Crystal record: MgZn3Ge4As8 (P1)

MgZn3Ge4As8 was built from MgSiN2 (Pna21) by replacing N by As, then replacing 75% of the Mg by Zn in an ordered pattern, then replacing Si by Ge.

How was it computed?
HSE06: hybrid DFT (our DFT code), gave the structure
r2SCAN: meta-GGA DFT (our DFT code), relaxed for itself

Computing times, on virtual CPUs of a shared AMD EPYC server
Method | k-points | One run
HSE06 (our DFT code) | 2×2×2 | 62 s on 2 CPUs
r2SCAN (our DFT code) | 4×4×4 | 1.8 min on 2 CPUs
r2SCAN+rVV10 (our DFT code) | 4×4×4 | 63 s on 2 CPUs
One run is the wall time to compute the 16-atom cell from scratch, at fixed geometry with those k-points, plus any analysis of its bands, orbitals and charges, which differs between methods. Semilocal runs correct the energies, forces and stresses of HSE06 (our DFT code) for a coarse k-mesh, and a single run's time leaves them out.

The HSE06 k-mesh is coarse, which can put its gap about 0.1 eV off.

Where are the atoms?
Triclinic, P1 (No. 1), with a = 6.627 Å, b = 6.939 Å, c = 8.105 Å, α = 90.0°, β = 90.0°, γ = 90.0°
As (0.381, 0.919, 0.384), (0.882, 0.076, 0.625), (0.882, 0.575, 0.875), (0.381, 0.440, 0.122), (0.386, 0.905, 0.866), (0.904, 0.089, 0.128), (0.888, 0.589, 0.375), (0.388, 0.407, 0.624)
Zn (0.012, 0.909, 0.874), (0.513, 0.589, 0.379), (0.012, 0.410, 0.624)
Mg (0.512, 0.090, 0.123)
Ge (0.012, 0.922, 0.378), (0.511, 0.075, 0.627), (0.511, 0.577, 0.869), (0.012, 0.427, 0.127)

What does the calculation predict?
Property | HSE06 | r2SCAN
Band gap (eV) | 1.08 | 0.68
Formation energy (eV/atom) | −0.255 | −0.248
Volume per atom (Å³) | 23.29 | 23.08

In HSE06 the gap is direct. vdW-DF3-opt2 typically makes a semiconductor's gap 1.2 eV too narrow. VdW-DF3-opt2 in the program Quantum ESPRESSO disagrees on the band gap, giving 0.09 eV. LDA in the program VASP disagrees on the band gap, giving 0.10 eV. The hybrid DD-RSH-CAM in the program VASP has no result, as it needs a permittivity, and no sound one was reached.

What is known of its stability?
At 0 K, HSE06 finds no imaginary vibration at the zone centre.